Relaxed structures: KLaO2

In KLaO2, every K atom was replaced by Na, Rb or Ag. Each began in the structure of KLaO2, and the atoms and the lattice relaxed within its symmetry.

KLaO2 (R-3m), relaxed in PBE+D3 (SIESTA):
{"group": "R-3m", "cell": {"a": 3.714, "c": 18.675}, "sites": [["K", "3a", 0, 0, 0], ["La", "3b", 0, 0, 0.5], ["O", "6c", 0, 0, 0.2313]]}

NaLaO2 (R-3m), relaxed in LDA (VASP):
{"group": "R-3m", "cell": {"a": 3.62, "c": 16.141}, "sites": [["La", "3b", 0, 0, 0.5], ["Na", "3a", 0, 0, 0], ["O", "6c", 0, 0, 0.2403]]}

NaLaO2 (R-3m), relaxed in PBE+D3 (SIESTA):
{"group": "R-3m", "cell": {"a": 3.668, "c": 16.669}, "sites": [["La", "3b", 0, 0, 0.5], ["Na", "3a", 0, 0, 0], ["O", "6c", 0, 0, 0.2399]]}

RbLaO2 (R-3m), relaxed in LDA (VASP):
{"group": "R-3m", "cell": {"a": 3.683, "c": 19.069}, "sites": [["La", "3b", 0, 0, 0.5], ["O", "6c", 0, 0, 0.2279], ["Rb", "3a", 0, 0, 0]]}

RbLaO2 (R-3m), relaxed in PBE+D3 (SIESTA):
{"group": "R-3m", "cell": {"a": 3.737, "c": 19.61}, "sites": [["La", "3b", 0, 0, 0.5], ["O", "6c", 0, 0, 0.2277], ["Rb", "3a", 0, 0, 0]]}

AgLaO2 (R-3m), unstable to distortion according to a learned potential, relaxed in LDA (VASP):
{"group": "R-3m", "cell": {"a": 3.697, "c": 14.735}, "sites": [["Ag", "3a", 0, 0, 0], ["La", "3b", 0, 0, 0.5], ["O", "6c", 0, 0, 0.2429]]}

AgLaO2 (R-3m), unstable to distortion according to a learned potential, relaxed in PBE+D3 (SIESTA):
{"group": "R-3m", "cell": {"a": 3.726, "c": 15.926}, "sites": [["Ag", "3a", 0, 0, 0], ["La", "3b", 0, 0, 0.5], ["O", "6c", 0, 0, 0.2392]]}

AgLaO2 (R-3m), held on the lattice of KLaO2, relaxed in LDA (VASP):
{"group": "R-3m", "cell": {"a": 3.663, "c": 18.135}, "sites": [["Ag", "3a", 0, 0, 0], ["La", "3b", 0, 0, 0.5], ["O", "6c", 0, 0, 0.233]]}

AgLaO2 (R-3m), held on the lattice of KLaO2, relaxed in PBE+D3 (SIESTA):
{"group": "R-3m", "cell": {"a": 3.714, "c": 18.675}, "sites": [["Ag", "3a", 0, 0, 0], ["La", "3b", 0, 0, 0.5], ["O", "6c", 0, 0, 0.2317]]}
